Relaxed structures from a DFT study of H on O's site in Nb2O5 (C2/c)

They can include metastable forms and reference structures, such as a clean host or a free molecule. Learned potentials proposed many of the starting structures, and made any amorphous part.

A periodic cell (HNb20O49, charge +1), relaxed in r2SCAN:
70
Lattice="6.3972 -7.3394 0.0298 -7.8231 -2.4465 5.3619 -4.9713 -7.3394 -5.4214" pbc="T T T"
Nb -0.814 -13.434 -4.056
Nb -3.581 -11.001 -4.05
H -5.328 -6.808 -4.075
Nb -3.456 -6.092 -4.069
O -1.695 -15.043 -3.418
O -1.734 -10.154 -3.391
O 2.073 -12.004 -2.876
O -4.271 -9.491 -2.908
O -0.701 -12.527 -2.505
O -7.105 -10.068 -2.55
O -0.722 -7.611 -2.527
O -3.216 -11.863 -2.031
O 3.165 -9.455 -2.008
O -3.245 -6.981 -2.014
Nb -4.235 -13.395 -1.396
O -6.034 -12.703 -1.376
Nb 2.146 -10.984 -1.35
O 0.365 -10.244 -1.351
Nb -7.825 -8.528 -1.388
Nb -4.265 -8.497 -1.357
O -6.041 -7.777 -1.409
Nb 2.143 -6.092 -1.363
Nb -1.427 -10.933 -1.35
Nb -1.422 -6.095 -1.334
O 0.36 -5.356 -1.347
O -2.458 -14.323 -0.711
O -8.855 -11.88 -0.722
O -2.446 -9.418 -0.702
O 3.958 -6.984 -0.677
O -2.451 -4.545 -0.713
O -4.975 -14.984 -0.236
O -4.975 -10.068 -0.219
O 1.439 -7.617 -0.178
O -4.972 -5.179 -0.198
O 1.42 -2.724 -0.181
O -7.845 -9.508 0.147
O -7.759 -14.435 0.157
O -1.42 -11.947 0.176
O -1.414 -7.065 0.199
O -1.424 -2.171 0.185
O -3.95 -12.607 0.657
O -10.388 -10.148 0.657
O -3.946 -7.71 0.676
O 2.462 -5.247 0.724
O -3.948 -2.822 0.666
O -6.759 -11.785 1.313
Nb -8.536 -11.064 1.312
Nb -4.966 -11.062 1.308
O -0.354 -9.34 1.342
Nb 1.425 -8.619 1.345
O -6.749 -6.898 1.312
Nb -4.961 -6.159 1.334
Nb -8.509 -6.129 1.288
Nb -2.152 -3.72 1.342
Nb -2.146 -8.614 1.359
O -0.36 -4.451 1.351
O -9.577 -7.698 1.942
O -3.169 -10.156 1.99
O -3.167 -5.259 2.008
O -5.695 -9.525 2.476
O 0.741 -7.066 2.508
O -5.697 -4.625 2.499
O -8.525 -5.17 2.832
O -2.132 -7.618 2.88
O -4.651 -6.99 3.386
O -4.654 -2.084 3.357
Nb -2.86 -10.975 4.041
Nb -5.681 -3.619 4.015
O -1.077 -10.243 4.077
Nb -2.85 -6.08 4.051

A periodic cell (HNb20O49, charge +1), relaxed in r2SCAN:
70
Lattice="6.3972 -7.3394 0.0298 -7.8231 -2.4465 5.3619 -4.9713 -7.3394 -5.4214" pbc="T T T"
Nb -0.71 -13.495 -4.05
Nb -3.53 -11.045 -4.093
O -5.329 -6.899 -4.1
Nb -3.551 -6.162 -4.076
O -1.746 -15.037 -3.414
O -1.732 -10.139 -3.408
O -4.267 -9.515 -2.935
O 2.117 -12.034 -2.78
O -0.705 -12.506 -2.521
O -7.095 -10.052 -2.548
O -0.695 -7.618 -2.528
O -3.228 -11.875 -2.041
O 3.162 -9.432 -2.016
O -3.208 -6.998 -2.041
Nb -4.231 -13.417 -1.395
O -6.021 -12.66 -1.359
Nb -1.426 -10.965 -1.361
Nb -7.804 -8.509 -1.388
Nb -4.25 -8.526 -1.41
O -6.026 -7.771 -1.409
Nb -1.424 -6.099 -1.362
O 0.358 -5.338 -1.375
Nb 2.207 -10.953 -1.318
O 0.39 -10.336 -1.256
Nb 2.108 -6.134 -1.294
O -8.842 -11.871 -0.755
O -2.458 -14.315 -0.72
O -2.449 -9.409 -0.705
O 3.951 -6.976 -0.683
O -2.484 -4.579 -0.672
O -4.983 -14.926 -0.19
O -4.971 -10.045 -0.221
O 1.408 -7.651 -0.189
O 1.439 -2.733 -0.214
H -4.871 -5.081 -0.038
O -7.82 -14.401 0.139
O -7.806 -9.496 0.143
O -1.465 -11.93 0.175
O -1.407 -7.077 0.173
O -1.443 -2.189 0.156
O -10.339 -10.134 0.625
O -3.966 -7.65 0.633
O -3.946 -12.585 0.678
O 2.454 -5.263 0.687
O -3.949 -2.831 0.687
O -6.723 -6.792 1.159
O -6.756 -11.774 1.322
Nb -8.543 -11.044 1.293
Nb -4.981 -11.028 1.309
Nb -2.128 -8.618 1.328
Nb -8.593 -6.132 1.304
O -0.34 -4.448 1.332
O -0.358 -9.341 1.373
Nb 1.438 -8.631 1.375
Nb -2.123 -3.724 1.358
Nb -4.966 -6.266 1.491
O -3.171 -10.138 1.992
O -9.559 -7.686 1.964
O -3.164 -5.247 1.996
O -5.689 -4.573 2.425
O -5.685 -9.496 2.486
O 0.693 -7.076 2.506
O -2.17 -7.6 2.848
O -8.525 -5.167 2.841
O -4.699 -6.957 3.362
O -4.647 -2.08 3.36
Nb -2.834 -10.954 4.039
O -1.058 -10.238 4.049
Nb -2.805 -6.059 4.041
Nb -5.665 -3.63 3.994

A periodic cell (HNb20O49, atomic moments summing to 0.9 μB), relaxed in r2SCAN:
70
Lattice="6.3972 -7.3394 0.0298 -7.8231 -2.4465 5.3619 -4.9713 -7.3394 -5.4214" pbc="T T T"
Nb -0.706 -13.499 -4.057
Nb -3.534 -11.046 -4.093
O -5.329 -6.897 -4.081
Nb -3.54 -6.16 -4.073
O -1.739 -15.039 -3.408
O -1.736 -10.144 -3.407
O -4.269 -9.51 -2.941
O 2.103 -12.03 -2.779
O -0.712 -12.51 -2.521
O -7.096 -10.05 -2.548
O -0.694 -7.621 -2.529
O -3.233 -11.872 -2.041
O 3.167 -9.439 -2.009
O -3.217 -7 -2.038
Nb -4.232 -13.415 -1.383
O -6.019 -12.66 -1.374
Nb -1.425 -10.972 -1.364
Nb -7.805 -8.511 -1.387
Nb -4.251 -8.529 -1.404
O -6.031 -7.775 -1.398
Nb -1.418 -6.09 -1.382
O 0.354 -5.326 -1.363
Nb 2.196 -10.957 -1.309
O 0.384 -10.322 -1.264
Nb 2.112 -6.111 -1.315
O -2.463 -14.317 -0.718
O -8.841 -11.87 -0.749
O -2.451 -9.407 -0.708
O 3.954 -6.967 -0.681
O -2.488 -4.575 -0.673
O -4.989 -14.935 -0.197
O -4.972 -10.052 -0.231
O 1.422 -7.637 -0.192
O 1.439 -2.737 -0.217
H -4.884 -5.107 -0.07
O -7.808 -9.5 0.146
O -7.809 -14.397 0.15
O -1.464 -11.931 0.175
O -1.409 -7.073 0.161
O -1.444 -2.184 0.16
O -10.336 -10.143 0.623
O -3.96 -7.657 0.631
O -3.965 -12.594 0.677
O 2.455 -5.259 0.689
O -3.949 -2.827 0.687
O -6.754 -6.826 1.212
O -6.756 -11.776 1.318
Nb -8.538 -11.052 1.289
Nb -4.974 -11.023 1.314
Nb -2.121 -8.609 1.316
Nb -8.581 -6.127 1.307
O -0.343 -4.443 1.331
O -0.354 -9.332 1.368
Nb 1.44 -8.617 1.367
Nb -2.13 -3.729 1.354
Nb -4.977 -6.264 1.48
O -3.167 -10.133 1.989
O -9.591 -7.698 1.973
O -3.153 -5.245 2.006
O -5.691 -4.574 2.431
O -5.68 -9.51 2.477
O 0.7 -7.071 2.51
O -2.153 -7.596 2.847
O -8.52 -5.155 2.846
O -4.656 -6.952 3.368
O -4.644 -2.079 3.358
Nb -2.839 -10.953 4.037
Nb -2.805 -6.064 4.041
Nb -5.667 -3.628 3.996
O -1.055 -10.241 4.053

A periodic cell (HNb20O49, charge +1), relaxed in r2SCAN:
70
Lattice="6.3972 -7.3394 0.0298 -7.8231 -2.4465 5.3619 -4.9713 -7.3394 -5.4214" pbc="T T T"
Nb -3.523 -11.045 -4.091
O -5.309 -6.889 -4.053
Nb -3.54 -6.121 -4.127
Nb -0.696 -13.5 -4.04
O -1.732 -15.032 -3.403
O -1.728 -10.142 -3.404
O -4.222 -9.459 -2.913
O 2.155 -12.024 -2.829
O -7.092 -10.045 -2.553
O -0.706 -12.498 -2.516
O -0.801 -7.6 -2.522
O -3.232 -11.85 -2.032
O 3.162 -9.436 -2.011
H -3.252 -7.009 -1.971
Nb -4.244 -13.388 -1.406
O -6.034 -12.676 -1.378
Nb -1.417 -10.963 -1.355
Nb -7.822 -8.514 -1.39
O -6.028 -7.76 -1.375
Nb -1.345 -6.034 -1.356
Nb 2.144 -10.986 -1.322
O 0.368 -10.24 -1.348
Nb -4.327 -8.65 -1.293
Nb 2.195 -6.085 -1.339
O 0.396 -5.313 -1.31
O -2.47 -14.321 -0.702
O -8.844 -11.863 -0.726
O -2.443 -9.404 -0.723
O 3.96 -6.979 -0.676
O -2.448 -4.553 -0.707
O -5.014 -14.959 -0.26
O -5.009 -10.118 -0.218
O 1.429 -7.616 -0.189
O -4.986 -5.172 -0.202
O 1.432 -2.713 -0.192
O -7.811 -14.402 0.145
O -7.812 -9.501 0.144
O -1.448 -7.063 0.144
O -1.449 -11.958 0.176
O -1.421 -2.177 0.16
O -10.347 -10.129 0.64
O -3.971 -12.618 0.681
O -3.951 -7.701 0.652
O 2.466 -5.246 0.705
O -3.936 -2.811 0.66
O -6.763 -11.776 1.344
Nb -8.558 -11.045 1.302
O -0.349 -9.325 1.338
Nb -2.135 -8.6 1.335
Nb 1.436 -8.602 1.343
O -6.76 -6.892 1.321
Nb -8.538 -6.169 1.301
Nb -4.969 -6.163 1.327
Nb -2.139 -3.714 1.348
Nb -4.975 -11.105 1.379
O -0.344 -4.415 1.358
O -3.173 -10.141 1.974
O -9.582 -7.724 1.985
O -3.164 -5.248 1.991
O -5.691 -9.514 2.489
O 0.715 -7.051 2.5
O -5.685 -4.615 2.481
O -8.536 -5.174 2.827
O -2.13 -7.599 2.856
O -4.646 -6.979 3.36
O -4.645 -2.077 3.363
Nb -2.834 -10.974 4.028
O -1.063 -10.234 4.035
Nb -2.844 -6.07 4.039
Nb -5.671 -3.62 4.005

A periodic cell (HNb48O119, charge +1), relaxed in r2SCAN:
168
Lattice="-12.7944 0 -0.0595 -3.5454 7.3394 -10.813 -3.5454 -7.3394 -10.813" pbc="T T T"
O -17.441 -0.361 -20.982
O -7.457 0.445 -20.285
O -10.266 -0.365 -19.64
O -12.792 0.271 -19.152
O -15.623 -0.286 -18.776
O -11.754 -2.089 -18.265
O -18.14 0.331 -18.289
Nb -9.951 -1.182 -17.592
Nb -6.387 -1.203 -17.601
O -8.164 -0.453 -17.602
Nb -16.344 1.238 -17.617
Nb -12.782 1.251 -17.619
O -14.57 1.984 -17.609
O -17.378 -2.087 -16.957
O -10.983 0.359 -16.948
O -17.406 2.763 -16.931
O -7.1 -2.718 -16.411
O -13.499 -0.289 -16.446
H -7.008 2.217 -16.271
O -9.943 -2.165 -16.056
O -16.334 0.261 -16.078
O -9.975 2.737 -16.054
O -12.464 -2.813 -15.567
O -6.089 -0.315 -15.555
O -12.47 2.076 -15.558
O -8.849 0.521 -15.012
O -8.873 -4.435 -14.887
Nb -10.662 -3.718 -14.897
Nb -7.087 -3.721 -14.885
O -15.274 -2.006 -14.901
Nb -17.041 -1.279 -14.927
Nb -13.483 -1.276 -14.915
Nb -10.709 1.201 -14.902
O -15.268 2.9 -14.913
Nb -17.051 3.627 -14.904
Nb -13.49 3.645 -14.911
Nb -7.092 1.087 -14.717
O -11.677 -0.367 -14.25
O -5.296 -2.798 -14.216
O -5.29 2.089 -14.205
O -11.683 4.53 -14.243
O -14.198 0.272 -13.755
O -7.815 2.756 -13.772
O -14.209 5.174 -13.751
O -14.211 -4.621 -13.741
O -7.81 -2.159 -13.72
O -17.057 -5.169 -13.393
O -10.655 -2.729 -13.362
O -17.08 -0.272 -13.4
O -10.653 2.157 -13.358
O -17.046 4.618 -13.377
O -13.174 -2.089 -12.864
O -13.165 2.805 -12.871
O -6.784 -4.526 -12.839
O -6.81 0.377 -12.843
O -6.78 5.256 -12.836
Nb -11.377 -6.075 -12.192
Nb -7.806 -6.074 -12.19
O -9.591 -5.348 -12.19
Nb -14.203 -3.633 -12.211
Nb -4.975 -3.638 -12.163
O -15.989 -2.902 -12.219
Nb -11.376 -1.199 -12.194
O -9.586 -0.457 -12.216
Nb -14.176 1.259 -12.223
Nb -4.938 1.279 -12.158
O -15.964 2.003 -12.213
Nb -11.375 3.718 -12.191
Nb -7.8 3.714 -12.205
O -9.585 4.433 -12.197
Nb -14.204 6.163 -12.215
Nb -4.978 6.166 -12.162
Nb -7.829 -1.238 -12.149
O -12.403 -4.533 -11.536
O -6.002 -2.087 -11.517
O -12.393 0.355 -11.549
O -5.999 2.801 -11.532
O -12.397 5.256 -11.544
O -14.925 -0.283 -11.07
O -8.514 2.161 -11.051
O -14.916 4.609 -11.06
O -14.931 -5.155 -11.024
O -8.543 -2.745 -11.025
O -8.524 7.058 -11.031
O -11.374 -7.062 -10.66
O -11.363 -2.172 -10.657
O -11.367 2.722 -10.665
O -4.976 -4.614 -10.627
O -4.967 0.273 -10.639
O -4.974 5.171 -10.635
O -13.891 -2.805 -10.165
O -13.884 2.074 -10.176
O -7.494 4.523 -10.157
O -7.5 -5.257 -10.138
O -7.494 -0.365 -10.147
Nb -14.922 -6.168 -9.507
Nb -5.694 -6.164 -9.467
O -10.308 -4.446 -9.487
Nb -12.098 -3.718 -9.494
Nb -8.525 -3.732 -9.471
O -3.906 -1.999 -9.453
Nb -14.919 -1.258 -9.534
Nb -5.69 -1.27 -9.469
O -10.297 0.453 -9.505
Nb -12.084 1.176 -9.497
Nb -8.514 1.189 -9.505
O -3.909 2.893 -9.481
Nb -14.914 3.614 -9.535
Nb -5.692 3.628 -9.474
O -10.305 5.342 -9.502
Nb -12.089 6.067 -9.502
Nb -8.516 6.065 -9.502
O -13.117 4.53 -8.852
O -13.124 -5.25 -8.832
O -6.711 -2.813 -8.819
O -13.112 -0.368 -8.847
O -6.712 2.081 -8.83
O -9.233 -2.172 -8.33
O -2.838 0.275 -8.306
O -9.236 2.724 -8.341
O -2.854 5.157 -8.318
O -2.867 -4.687 -8.198
O -12.087 -2.725 -7.964
O -12.081 2.165 -7.967
O -5.691 -5.181 -7.93
O -5.68 -0.286 -7.936
O -5.687 4.611 -7.94
O -14.613 -2.095 -7.483
O -8.203 0.363 -7.456
O -14.606 2.804 -7.481
O -8.215 -4.539 -7.447
Nb -6.402 -3.63 -6.777
Nb -12.782 -1.172 -6.806
Nb -9.214 -1.177 -6.801
O -11.007 -0.45 -6.797
Nb -6.404 1.265 -6.778
Nb -2.832 1.262 -6.772
O -4.616 1.988 -6.774
Nb -12.805 3.71 -6.807
Nb -9.231 3.708 -6.805
O -11.018 4.433 -6.8
Nb -2.776 -3.613 -6.727
O -4.593 -2.986 -6.684
O -13.823 0.356 -6.158
O -7.418 -2.077 -6.132
O -7.426 2.808 -6.129
O -9.945 -2.724 -5.638
O -3.548 -0.289 -5.609
O -9.948 2.168 -5.634
O -12.809 -2.184 -5.285
O -12.799 2.722 -5.275
O -6.397 0.281 -5.244
O -8.92 -0.361 -4.754
O -2.528 -2.829 -4.706
O -2.525 2.082 -4.726
O -5.331 -1.983 -4.065
Nb -7.117 -1.261 -4.079
Nb -3.547 -1.263 -4.07
O -11.729 0.453 -4.108
Nb -13.513 1.177 -4.111
Nb -9.942 1.182 -4.102
O -1.741 -0.365 -3.401
O -8.142 2.086 -3.428
O -4.263 0.282 -2.913
O -7.114 -0.276 -2.546
O -9.634 0.361 -2.053
O -12.441 -0.448 -1.406
O -2.458 0.367 -0.704

A periodic cell (HNb20O49, charge +1), relaxed in HSE06:
70
Lattice="6.3972 -7.3394 0.0298 -7.8231 -2.4465 5.3619 -4.9713 -7.3394 -5.4214" pbc="T T T"
Nb -0.726 -13.487 -4.068
Nb -3.519 -11.038 -4.074
O -5.328 -6.789 -4.096
Nb -3.535 -6.151 -4.063
O -1.74 -15.012 -3.411
O -1.726 -10.112 -3.401
O -4.229 -9.529 -2.863
O 2.158 -12.032 -2.73
O -0.741 -12.492 -2.593
O -7.135 -10.043 -2.619
O -0.738 -7.598 -2.591
O -3.23 -11.902 -2.042
O 3.157 -9.456 -2.022
O -3.222 -7.023 -2.041
Nb -4.208 -13.427 -1.379
O -6.019 -12.771 -1.366
Nb -1.432 -10.977 -1.372
Nb -7.822 -8.523 -1.404
Nb -4.235 -8.535 -1.39
O -6.029 -7.886 -1.403
Nb -1.45 -6.104 -1.375
O 0.354 -5.454 -1.364
Nb 2.215 -10.95 -1.316
O 0.389 -10.431 -1.269
Nb 2.125 -6.142 -1.284
O -2.448 -14.343 -0.715
O -8.835 -11.898 -0.747
O -2.441 -9.438 -0.698
O 3.954 -7.007 -0.679
O -2.488 -4.594 -0.676
O -4.934 -10.033 -0.15
O -4.941 -14.916 -0.126
O 1.447 -7.631 -0.126
O 1.475 -2.719 -0.14
H -4.855 -5.082 0.007
O -7.855 -14.416 0.069
O -1.492 -11.949 0.107
O -7.844 -9.511 0.076
O -1.45 -7.086 0.107
O -1.479 -2.202 0.089
O -10.344 -10.108 0.626
O -3.983 -7.617 0.644
O -3.941 -12.559 0.677
O 2.446 -5.234 0.679
O -3.96 -2.803 0.675
O -6.709 -6.702 1.191
O -6.754 -11.662 1.315
Nb -8.559 -11.033 1.285
Nb -4.962 -11.023 1.326
Nb -2.134 -8.61 1.316
Nb -8.601 -6.122 1.287
O -0.347 -4.337 1.333
Nb -2.147 -3.715 1.338
O -0.354 -9.233 1.37
Nb 1.455 -8.618 1.383
Nb -4.961 -6.261 1.512
O -3.158 -10.109 1.994
O -9.55 -7.653 1.968
O -3.168 -5.227 1.996
O -5.652 -4.595 2.506
O -5.648 -9.514 2.554
O 0.736 -7.087 2.572
O -2.202 -7.584 2.781
O -8.556 -5.154 2.773
O -4.704 -6.982 3.344
O -4.657 -2.11 3.351
Nb -2.847 -10.963 4.025
Nb -2.817 -6.068 4.028
Nb -5.649 -3.638 4.018
O -1.058 -10.346 4.051

A periodic cell (HNb20O49, net moment 1 μB), relaxed in HSE06:
70
Lattice="6.3972 -7.3394 0.0298 -7.8231 -2.4465 5.3619 -4.9713 -7.3394 -5.4214" pbc="T T T"
Nb -0.717 -13.494 -4.076
Nb -3.519 -11.041 -4.071
O -5.328 -6.786 -4.075
Nb -3.518 -6.148 -4.055
O -1.735 -15.012 -3.402
O -1.723 -10.115 -3.398
O -4.222 -9.529 -2.846
O 2.143 -12.012 -2.748
O -0.749 -12.49 -2.6
O -7.129 -10.023 -2.617
O -0.736 -7.602 -2.593
O -3.238 -11.901 -2.04
O 3.148 -9.456 -2.012
O -3.228 -7.023 -2.034
Nb -4.224 -13.419 -1.366
O -6.03 -12.786 -1.369
Nb -1.435 -10.985 -1.372
Nb -7.822 -8.518 -1.397
Nb -4.236 -8.53 -1.372
O -6.032 -7.881 -1.381
Nb -1.443 -6.094 -1.383
O 0.35 -5.446 -1.358
Nb 2.196 -10.965 -1.314
O 0.376 -10.402 -1.289
Nb 2.139 -6.099 -1.322
O -2.456 -14.341 -0.704
O -8.837 -11.896 -0.737
O -2.437 -9.45 -0.705
O 3.962 -7.006 -0.672
O -2.492 -4.594 -0.672
H -4.952 -5.137 -0.167
O -4.942 -14.936 -0.133
O -4.937 -10.031 -0.148
O 1.468 -7.615 -0.114
O 1.47 -2.71 -0.129
O -7.849 -14.414 0.078
O -1.48 -11.963 0.106
O -7.853 -9.514 0.076
O -1.439 -7.088 0.094
O -1.471 -2.192 0.087
O -10.345 -10.116 0.63
O -3.931 -7.626 0.633
O -3.973 -12.557 0.665
O 2.443 -5.229 0.686
O -3.966 -2.807 0.678
O -6.757 -11.672 1.311
Nb -8.552 -11.045 1.288
Nb -4.955 -11.037 1.323
Nb -2.138 -8.599 1.316
O -6.791 -6.74 1.295
Nb -8.546 -6.15 1.296
O -0.343 -4.332 1.334
Nb -2.143 -3.707 1.342
O -0.348 -9.229 1.355
Nb 1.455 -8.605 1.376
Nb -4.924 -6.208 1.44
O -3.161 -10.1 1.986
O -9.583 -7.679 1.984
O -3.111 -5.207 2.013
O -5.64 -4.603 2.522
O -5.654 -9.532 2.557
O 0.74 -7.084 2.585
O -2.172 -7.589 2.786
O -8.57 -5.126 2.77
O -4.663 -7.018 3.377
O -4.655 -2.108 3.358
Nb -2.846 -10.969 4.014
O -1.054 -10.332 4.05
Nb -2.845 -6.076 4.022
Nb -5.653 -3.631 4.019

A periodic cell (HNb20O49, net moment 1 μB), relaxed in HSE06:
70
Lattice="6.3972 -7.3394 0.0298 -7.8231 -2.4465 5.3619 -4.9713 -7.3394 -5.4214" pbc="T T T"
Nb -0.74 -13.49 -4.063
O -5.333 -6.783 -4.087
Nb -3.542 -6.151 -4.054
Nb -3.529 -11.022 -4.048
O -1.733 -15.009 -3.404
O -1.709 -10.116 -3.399
O 2.162 -12.013 -2.756
O -4.199 -9.525 -2.825
O -0.741 -12.498 -2.586
O -7.135 -10.04 -2.619
O -0.73 -7.596 -2.591
O -3.231 -11.907 -2.03
O 3.158 -9.455 -2.012
O -3.215 -7.006 -2.038
Nb -4.23 -13.424 -1.371
O -6.032 -12.782 -1.374
Nb -1.432 -10.979 -1.364
Nb -7.835 -8.52 -1.405
O -6.032 -7.889 -1.393
Nb -1.428 -6.095 -1.373
O 0.366 -5.435 -1.374
Nb 2.209 -10.962 -1.316
O 0.39 -10.422 -1.279
Nb -4.232 -8.503 -1.345
Nb 2.151 -6.094 -1.311
O -2.449 -14.34 -0.709
O -8.838 -11.89 -0.739
O -2.419 -9.454 -0.713
O 3.962 -7.002 -0.673
O -2.471 -4.582 -0.686
H -4.854 -5.168 -0.197
O -4.939 -14.928 -0.129
O -4.933 -10.05 -0.148
O 1.466 -7.613 -0.115
O 1.466 -2.704 -0.113
O -7.854 -14.408 0.076
O -1.485 -11.954 0.117
O -7.85 -9.512 0.073
O -1.41 -7.065 0.105
O -1.48 -2.193 0.095
O -10.342 -10.106 0.646
O -3.884 -7.701 0.613
O -3.95 -12.563 0.676
O 2.448 -5.222 0.693
O -3.971 -2.813 0.669
O -6.746 -6.719 1.234
O -6.754 -11.669 1.317
Nb -8.554 -11.039 1.29
Nb -4.961 -11.026 1.334
O -0.36 -9.221 1.335
Nb -2.186 -8.585 1.313
Nb -8.592 -6.13 1.299
O -0.35 -4.331 1.342
Nb -2.151 -3.707 1.334
Nb 1.424 -8.615 1.367
Nb -4.977 -6.173 1.435
O -3.156 -10.123 2.007
O -9.556 -7.656 1.963
O -3.154 -5.218 1.987
O -5.669 -4.589 2.545
O -5.646 -9.524 2.558
O 0.74 -7.084 2.58
O -2.173 -7.587 2.794
O -8.561 -5.153 2.784
O -4.661 -7.018 3.362
O -4.651 -2.096 3.353
Nb -2.848 -10.956 4.025
Nb -2.849 -6.078 4.023
Nb -5.655 -3.623 4.031
O -1.066 -10.33 4.066

A periodic cell (HNb20O49, charge +1), relaxed in DD-RSH-CAM:
70
Lattice="6.3972 -7.3394 0.0298 -7.8231 -2.4465 5.3619 -4.9713 -7.3394 -5.4214" pbc="T T T"
Nb -0.73 -13.479 -4.079
Nb -3.518 -11.033 -4.064
O -5.328 -6.746 -4.093
Nb -3.532 -6.143 -4.056
O -1.737 -15.001 -3.406
O -1.723 -10.1 -3.396
O -4.211 -9.537 -2.836
O 2.178 -12.024 -2.727
O -0.757 -12.48 -2.619
O -7.153 -10.038 -2.647
O -0.758 -7.586 -2.614
O -3.23 -11.913 -2.046
O 3.156 -9.462 -2.029
O -3.227 -7.028 -2.045
Nb -4.2 -13.433 -1.372
O -6.015 -12.81 -1.368
Nb -1.435 -10.982 -1.381
Nb -7.826 -8.534 -1.415
Nb -4.23 -8.541 -1.379
O -6.031 -7.93 -1.401
Nb -1.46 -6.108 -1.381
O 0.35 -5.5 -1.353
Nb 2.219 -10.951 -1.319
O 0.388 -10.456 -1.281
Nb 2.123 -6.149 -1.273
O -2.443 -14.352 -0.71
O -8.83 -11.906 -0.739
O -2.437 -9.448 -0.69
O 3.953 -7.02 -0.671
O -2.49 -4.596 -0.678
O -4.921 -14.913 -0.109
O -4.916 -10.025 -0.128
O 1.464 -7.624 -0.103
O 1.49 -2.708 -0.111
O -7.871 -14.424 0.041
H -4.862 -5.082 0.009
O -1.5 -11.964 0.082
O -7.863 -9.52 0.052
O -1.473 -7.092 0.086
O -1.494 -2.208 0.066
O -10.345 -10.098 0.623
O -3.991 -7.612 0.644
O -3.939 -12.549 0.673
O 2.443 -5.224 0.674
O -3.965 -2.791 0.663
O -6.709 -6.684 1.222
O -6.751 -11.621 1.312
Nb -8.562 -11.027 1.28
Nb -4.955 -11.014 1.334
Nb -2.134 -8.603 1.313
Nb -8.607 -6.116 1.282
O -0.351 -4.297 1.333
Nb -2.157 -3.713 1.325
O -0.351 -9.197 1.368
Nb 1.462 -8.613 1.392
Nb -4.956 -6.265 1.523
O -3.152 -10.098 1.999
O -9.549 -7.642 1.971
O -3.163 -5.218 2.001
O -5.639 -4.613 2.543
O -5.633 -9.526 2.581
O 0.756 -7.093 2.594
O -2.211 -7.575 2.763
O -8.571 -5.145 2.751
O -4.704 -6.996 3.335
O -4.66 -2.12 3.344
Nb -2.847 -10.966 4.02
Nb -2.816 -6.068 4.016
Nb -5.642 -3.645 4.028
O -7.453 -3.042 4.023

A periodic cell (HNb20O49, net moment 1 μB), relaxed in DD-RSH-CAM:
70
Lattice="6.3972 -7.3394 0.0298 -7.8231 -2.4465 5.3619 -4.9713 -7.3394 -5.4214" pbc="T T T"
Nb -0.724 -13.487 -4.084
Nb -3.515 -11.033 -4.059
O -5.327 -6.745 -4.075
Nb -3.514 -6.141 -4.048
O -1.733 -15 -3.395
O -1.72 -10.104 -3.394
O -4.204 -9.536 -2.822
O 2.165 -12.011 -2.737
O -0.764 -12.483 -2.621
O -7.147 -10.014 -2.642
O -0.753 -7.592 -2.614
O -3.239 -11.911 -2.044
O 3.145 -9.46 -2.019
O -3.229 -7.03 -2.039
Nb -4.219 -13.426 -1.356
O -6.031 -12.829 -1.367
Nb -1.438 -10.991 -1.379
Nb -7.827 -8.525 -1.407
Nb -4.23 -8.535 -1.363
O -6.032 -7.921 -1.38
Nb -1.449 -6.101 -1.389
O 0.349 -5.488 -1.354
Nb 2.202 -10.964 -1.315
O 0.379 -10.441 -1.291
Nb 2.145 -6.108 -1.312
O -2.452 -14.352 -0.699
O -8.835 -11.908 -0.733
O -2.434 -9.46 -0.701
O 3.964 -7.018 -0.666
O -2.493 -4.6 -0.67
H -4.948 -5.149 -0.169
O -4.923 -14.929 -0.113
O -4.921 -10.02 -0.125
O 1.484 -7.609 -0.09
O 1.486 -2.7 -0.103
O -7.865 -14.422 0.057
O -1.495 -11.97 0.084
O -7.869 -9.524 0.052
O -1.452 -7.092 0.075
O -1.487 -2.201 0.066
O -10.346 -10.105 0.627
O -3.925 -7.621 0.628
O -3.975 -12.542 0.658
O 2.44 -5.217 0.685
O -3.969 -2.8 0.67
O -6.757 -11.632 1.31
Nb -8.557 -11.037 1.282
Nb -4.951 -11.03 1.331
Nb -2.145 -8.591 1.308
O -6.799 -6.703 1.306
Nb -8.548 -6.144 1.291
O -0.344 -4.291 1.335
Nb -2.15 -3.699 1.332
O -0.349 -9.19 1.353
Nb 1.457 -8.6 1.385
Nb -4.915 -6.201 1.446
O -3.158 -10.089 1.993
O -9.578 -7.667 1.987
O -3.109 -5.196 2.016
O -5.624 -4.614 2.547
O -5.64 -9.54 2.579
O 0.757 -7.092 2.609
O -2.189 -7.581 2.766
O -8.592 -5.117 2.751
O -4.669 -7.034 3.378
O -4.658 -2.12 3.353
Nb -2.848 -10.977 4.007
O -1.053 -10.371 4.049
Nb -2.849 -6.085 4.015
Nb -5.647 -3.64 4.028
